Crystal record: Ba3Hg3As2P (P-6)

Ba3Hg3As2P was modelled from CaHgP (P-62m; itself made from CaAgP by substitution) by replacing 66.7% of the P by As in an ordered pattern, then replacing Ca by Ba.

Method
The geometry is from PBE (VASP, 450 eV cutoff) under symmetry constraints. Values from the machine-learned potential PET-OMat-S follow a separate relaxation.

Computing times, on virtual CPUs of a shared server
Method | k-points | One run
PBE (VASP) | 5×5×7 | 4.7 min on 1 CPU
r2SCAN (VASP) | 5×5×7 | 4.6 min on 4 CPUs
PET-OMat-S | n/a | under 1 s on 1 CPU
One run is the wall time to compute the 9-atom cell from scratch, at fixed geometry with those k-points, plus any analysis of its bands, orbitals and charges, which differs between methods.

A machine-learned potential finds that this structure, once disturbed, distorts and gains at least 13 meV per atom. The density of states is a broadened average over interpolated bands, and can be 20% or more from the value at the Fermi level itself. The formation energy's elemental references include orthorhombic P.

Properties
Property | Method and value
Formation energy (eV/atom) | PBE gives −0.649, PET-OMat-S gives −0.653
Volume per atom (Å³) | PBE gives 29.96, PET-OMat-S gives 29.66
Density of states at E_F (states/eV per atom) | PBE gives 0.42

It has no band gap in PBE.

Stability
At 0 K, PET-OMat-S finds it unstable, with imaginary vibration at the zone centre (down to 76i cm⁻¹).

Structure
The crystal is hexagonal (P-6). Its primitive cell in extended XYZ format, in Å:
9
Lattice="8.1941 0 0 -4.0971 7.0963 0 0 0 4.6369" pbc="T T T"
As 0 0 2.318
As 0 4.731 4.637
P 4.097 2.365 0
Ba 4.858 0.043 2.318
Ba 1.705 2.868 2.318
Ba 5.728 4.186 2.318
Hg -2.058 7.092 0
Hg 3.074 5.333 0
Hg -1.016 1.768 0